Relaxed structures: TiTaRuCu

Hydrostatic pressure was applied to TiTaRuCu. The atoms and the lattice relaxed at each pressure.

TiTaRuCu (F-43m), unstable to distortion according to a learned potential, relaxed in r2SCAN (VASP):
{"group": "F-43m", "cell": {"a": 6.211}, "sites": [["Cu", "4c", 0.25, 0.25, 0.25], ["Ru", "4d", 0.25, 0.25, 0.75], ["Ta", "4a", 0, 0, 0], ["Ti", "4b", 0, 0, 0.5]]}

TiTaRuCu (F-43m), at 2 GPa, relaxed in PBE (VASP):
{"group": "F-43m", "cell": {"a": 6.223}, "sites": [["Cu", "4c", 0.25, 0.25, 0.25], ["Ru", "4d", 0.25, 0.25, 0.75], ["Ta", "4a", 0, 0, 0], ["Ti", "4b", 0, 0, 0.5]]}

TiTaRuCu (F-43m), at 4 GPa, relaxed in PBE (VASP):
{"group": "F-43m", "cell": {"a": 6.203}, "sites": [["Cu", "4c", 0.25, 0.25, 0.25], ["Ru", "4d", 0.25, 0.25, 0.75], ["Ta", "4a", 0, 0, 0], ["Ti", "4b", 0, 0, 0.5]]}

TiTaRuCu (F-43m), at 6 GPa, relaxed in PBE (VASP):
{"group": "F-43m", "cell": {"a": 6.184}, "sites": [["Cu", "4c", 0.25, 0.25, 0.25], ["Ru", "4d", 0.25, 0.25, 0.75], ["Ta", "4a", 0, 0, 0], ["Ti", "4b", 0, 0, 0.5]]}

TiTaRuCu (F-43m), at 6 GPa, relaxed in r2SCAN (VASP):
{"group": "F-43m", "cell": {"a": 6.155}, "sites": [["Cu", "4c", 0.25, 0.25, 0.25], ["Ru", "4d", 0.25, 0.25, 0.75], ["Ta", "4a", 0, 0, 0], ["Ti", "4b", 0, 0, 0.5]]}
